Relaxed structures: Y3PSb2

Biaxial strain was applied to Y3PSb2 in the (0001) plane. Positive strain is tensile. Indices refer to the conventional cell of the ordered crystal (P-3m1). On the cubic axes of the simpler crystal in which P and Sb aren't told apart, (0001) is of the type {111}. The atoms and the rest of the lattice relaxed, so that the only stress is the imposed one.

Y3PSb2 (P-3m1), relaxed in PBEsol (our DFT code):
{"group": "P-3m1", "cell": {"a": 4.17, "c": 10.441}, "sites": [["P", "1b", 0, 0, 0.5], ["Sb", "2d", "1/3", "2/3", 0.8246], ["Y", "1a", 0, 0, 0], ["Y", "2d", "1/3", "2/3", 0.3542]]}

Y3PSb2 (P-3m1), relaxed in HSE06 (our DFT code):
{"group": "P-3m1", "cell": {"a": 4.229, "c": 10.517}, "sites": [["P", "1b", 0, 0, 0.5], ["Sb", "2d", "1/3", "2/3", 0.825], ["Y", "1a", 0, 0, 0], ["Y", "2d", "1/3", "2/3", 0.3526]]}

Y3PSb2 (P-3m1), relaxed in AM05 (SIESTA):
{"group": "P-3m1", "cell": {"a": 4.176, "c": 10.453}, "sites": [["P", "1b", 0, 0, 0.5], ["Sb", "2d", "1/3", "2/3", 0.8248], ["Y", "1a", 0, 0, 0], ["Y", "2d", "1/3", "2/3", 0.3543]]}

Y3PSb2 (P-3m1), -0.75% biaxial strain in the (0001) plane, relaxed in r2SCAN (our DFT code):
{"group": "P-3m1", "cell": {"a": 4.208, "c": 10.623}, "sites": [["P", "1b", 0, 0, 0.5], ["Sb", "2d", "1/3", "2/3", 0.8249], ["Y", "1a", 0, 0, 0], ["Y", "2d", "1/3", "2/3", 0.3528]]}

Y3PSb2 (P-3m1), -0.75% biaxial strain in the (0001) plane, relaxed in PBEsol (our DFT code):
{"group": "P-3m1", "cell": {"a": 4.138, "c": 10.519}, "sites": [["P", "1b", 0, 0, 0.5], ["Sb", "2d", "1/3", "2/3", 0.8246], ["Y", "1a", 0, 0, 0], ["Y", "2d", "1/3", "2/3", 0.3544]]}

Y3PSb2 (P-3m1), -0.75% biaxial strain in the (0001) plane, relaxed in HSE06 (our DFT code):
{"group": "P-3m1", "cell": {"a": 4.197, "c": 10.583}, "sites": [["P", "1b", 0, 0, 0.5], ["Sb", "2d", "1/3", "2/3", 0.8249], ["Y", "1a", 0, 0, 0], ["Y", "2d", "1/3", "2/3", 0.3528]]}

Y3PSb2 (P-3m1), -0.75% biaxial strain in the (0001) plane, relaxed in AM05 (SIESTA):
{"group": "P-3m1", "cell": {"a": 4.145, "c": 10.531}, "sites": [["P", "1b", 0, 0, 0.5], ["Sb", "2d", "1/3", "2/3", 0.8247], ["Y", "1a", 0, 0, 0], ["Y", "2d", "1/3", "2/3", 0.3546]]}

Y3PSb2 (P-3m1), +0.75% biaxial strain in the (0001) plane, relaxed in r2SCAN (our DFT code):
{"group": "P-3m1", "cell": {"a": 4.271, "c": 10.494}, "sites": [["P", "1b", 0, 0, 0.5], ["Sb", "2d", "1/3", "2/3", 0.8251], ["Y", "1a", 0, 0, 0], ["Y", "2d", "1/3", "2/3", 0.3525]]}

Y3PSb2 (P-3m1), +0.75% biaxial strain in the (0001) plane, relaxed in PBEsol (our DFT code):
{"group": "P-3m1", "cell": {"a": 4.201, "c": 10.364}, "sites": [["P", "1b", 0, 0, 0.5], ["Sb", "2d", "1/3", "2/3", 0.8247], ["Y", "1a", 0, 0, 0], ["Y", "2d", "1/3", "2/3", 0.354]]}

Y3PSb2 (P-3m1), +0.75% biaxial strain in the (0001) plane, relaxed in HSE06 (our DFT code):
{"group": "P-3m1", "cell": {"a": 4.26, "c": 10.452}, "sites": [["P", "1b", 0, 0, 0.5], ["Sb", "2d", "1/3", "2/3", 0.825], ["Y", "1a", 0, 0, 0], ["Y", "2d", "1/3", "2/3", 0.3523]]}

Y3PSb2 (P-3m1), +0.75% biaxial strain in the (0001) plane, relaxed in AM05 (SIESTA):
{"group": "P-3m1", "cell": {"a": 4.208, "c": 10.376}, "sites": [["P", "1b", 0, 0, 0.5], ["Sb", "2d", "1/3", "2/3", 0.8248], ["Y", "1a", 0, 0, 0], ["Y", "2d", "1/3", "2/3", 0.354]]}

Y3PSb2 (P-3m1), +1.5% biaxial strain in the (0001) plane, relaxed in r2SCAN (our DFT code):
{"group": "P-3m1", "cell": {"a": 4.303, "c": 10.429}, "sites": [["P", "1b", 0, 0, 0.5], ["Sb", "2d", "1/3", "2/3", 0.8251], ["Y", "1a", 0, 0, 0], ["Y", "2d", "1/3", "2/3", 0.3523]]}

Y3PSb2 (P-3m1), +1.5% biaxial strain in the (0001) plane, relaxed in PBEsol (our DFT code):
{"group": "P-3m1", "cell": {"a": 4.232, "c": 10.288}, "sites": [["P", "1b", 0, 0, 0.5], ["Sb", "2d", "1/3", "2/3", 0.8247], ["Y", "1a", 0, 0, 0], ["Y", "2d", "1/3", "2/3", 0.3538]]}

Y3PSb2 (P-3m1), +1.5% biaxial strain in the (0001) plane, relaxed in HSE06 (our DFT code):
{"group": "P-3m1", "cell": {"a": 4.292, "c": 10.388}, "sites": [["P", "1b", 0, 0, 0.5], ["Sb", "2d", "1/3", "2/3", 0.8251], ["Y", "1a", 0, 0, 0], ["Y", "2d", "1/3", "2/3", 0.3521]]}

Y3PSb2 (P-3m1), +1.5% biaxial strain in the (0001) plane, relaxed in AM05 (SIESTA):
{"group": "P-3m1", "cell": {"a": 4.239, "c": 10.299}, "sites": [["P", "1b", 0, 0, 0.5], ["Sb", "2d", "1/3", "2/3", 0.8249], ["Y", "1a", 0, 0, 0], ["Y", "2d", "1/3", "2/3", 0.3538]]}

Y3PSb2 (P-3m1), +1.5% biaxial strain in the (0001) plane, other dimensions held, relaxed in r2SCAN (our DFT code):
{"group": "P-3m1", "cell": {"a": 4.303, "c": 10.558}, "sites": [["P", "1b", 0, 0, 0.5], ["Sb", "2d", "1/3", "2/3", 0.8251], ["Y", "1a", 0, 0, 0], ["Y", "2d", "1/3", "2/3", 0.3523]]}

Y3PSb2 (P-3m1), +1.5% biaxial strain in the (0001) plane, other dimensions held, relaxed in PBEsol (our DFT code):
{"group": "P-3m1", "cell": {"a": 4.232, "c": 10.441}, "sites": [["P", "1b", 0, 0, 0.5], ["Sb", "2d", "1/3", "2/3", 0.8247], ["Y", "1a", 0, 0, 0], ["Y", "2d", "1/3", "2/3", 0.3538]]}

Y3PSb2 (P-3m1), +1.5% biaxial strain in the (0001) plane, other dimensions held, relaxed in HSE06 (our DFT code):
{"group": "P-3m1", "cell": {"a": 4.292, "c": 10.518}, "sites": [["P", "1b", 0, 0, 0.5], ["Sb", "2d", "1/3", "2/3", 0.8251], ["Y", "1a", 0, 0, 0], ["Y", "2d", "1/3", "2/3", 0.352]]}

Y3PSb2 (P-3m1), +1.5% biaxial strain in the (0001) plane, other dimensions held, relaxed in AM05 (SIESTA):
{"group": "P-3m1", "cell": {"a": 4.239, "c": 10.453}, "sites": [["P", "1b", 0, 0, 0.5], ["Sb", "2d", "1/3", "2/3", 0.8249], ["Y", "1a", 0, 0, 0], ["Y", "2d", "1/3", "2/3", 0.3539]]}
